Relaxed structures: CrPtPd6

In CrPtPd6, every Pt atom was replaced by Co, Ru, Rh or Ir. Each began in the structure of CrPtPd6, and the atoms and the lattice relaxed within its symmetry.

CrPtPd6 (P4/mmm), spin-polarized, relaxed in HSE06:
{"group": "P4/mmm", "cell": {"a": 5.523, "c": 3.918}, "sites": [["Cr", "1a", 0, 0, 0], ["Pd", "2f", 0, 0.5, 0], ["Pd", "4k", 0.2479, 0.2479, 0.5], ["Pt", "1c", 0.5, 0.5, 0]]}

CrPtPd6 (P4/mmm), spin-polarized, relaxed in HSE03:
{"group": "P4/mmm", "cell": {"a": 5.527, "c": 3.92}, "sites": [["Cr", "1a", 0, 0, 0], ["Pd", "2f", 0, 0.5, 0], ["Pd", "4k", 0.248, 0.248, 0.5], ["Pt", "1c", 0.5, 0.5, 0]]}

CrCoPd6 (P4/mmm), spin-polarized, not the ground state, relaxed in r2SCAN:
{"group": "P4/mmm", "cell": {"a": 5.462, "c": 3.882}, "sites": [["Co", "1c", 0.5, 0.5, 0], ["Cr", "1a", 0, 0, 0], ["Pd", "2f", 0, 0.5, 0], ["Pd", "4k", 0.2513, 0.2513, 0.5]]}

CrCoPd6 (P4/mmm), spin-polarized, not the ground state, relaxed in HSE06 (doubtful):
{"group": "P4/mmm", "cell": {"a": 5.489, "c": 3.946}, "sites": [["Co", "1c", 0.5, 0.5, 0], ["Cr", "1a", 0, 0, 0], ["Pd", "2f", 0, 0.5, 0], ["Pd", "4k", 0.2526, 0.2526, 0.5]]}

CrCoPd6 (P4/mmm), spin-polarized, not the ground state, relaxed in HSE03 (doubtful):
{"group": "P4/mmm", "cell": {"a": 5.494, "c": 3.943}, "sites": [["Co", "1c", 0.5, 0.5, 0], ["Cr", "1a", 0, 0, 0], ["Pd", "2f", 0, 0.5, 0], ["Pd", "4k", 0.2525, 0.2525, 0.5]]}

CrRuPd6 (P4/mmm), spin-polarized, relaxed in r2SCAN (doubtful):
{"group": "P4/mmm", "cell": {"a": 5.504, "c": 3.916}, "sites": [["Cr", "1a", 0, 0, 0], ["Pd", "2f", 0, 0.5, 0], ["Pd", "4k", 0.2507, 0.2507, 0.5], ["Ru", "1c", 0.5, 0.5, 0]]}

CrRuPd6 (P4/mmm), spin-polarized, relaxed in HSE06 (doubtful):
{"group": "P4/mmm", "cell": {"a": 5.548, "c": 3.887}, "sites": [["Cr", "1a", 0, 0, 0], ["Pd", "2f", 0, 0.5, 0], ["Pd", "4k", 0.2507, 0.2507, 0.5], ["Ru", "1c", 0.5, 0.5, 0]]}

CrRuPd6 (P4/mmm), spin-polarized, relaxed in HSE03 (doubtful):
{"group": "P4/mmm", "cell": {"a": 5.549, "c": 3.893}, "sites": [["Cr", "1a", 0, 0, 0], ["Pd", "2f", 0, 0.5, 0], ["Pd", "4k", 0.2507, 0.2507, 0.5], ["Ru", "1c", 0.5, 0.5, 0]]}

CrRhPd6 (P4/mmm), spin-polarized, not the ground state, relaxed in r2SCAN (doubtful):
{"group": "P4/mmm", "cell": {"a": 5.491, "c": 3.914}, "sites": [["Cr", "1a", 0, 0, 0], ["Pd", "2f", 0, 0.5, 0], ["Pd", "4k", 0.2501, 0.2501, 0.5], ["Rh", "1c", 0.5, 0.5, 0]]}

CrIrPd6 (P4/mmm), spin-polarized, relaxed in r2SCAN (doubtful):
{"group": "P4/mmm", "cell": {"a": 5.478, "c": 3.94}, "sites": [["Cr", "1a", 0, 0, 0], ["Ir", "1c", 0.5, 0.5, 0], ["Pd", "2f", 0, 0.5, 0], ["Pd", "4k", 0.2511, 0.2511, 0.5]]}
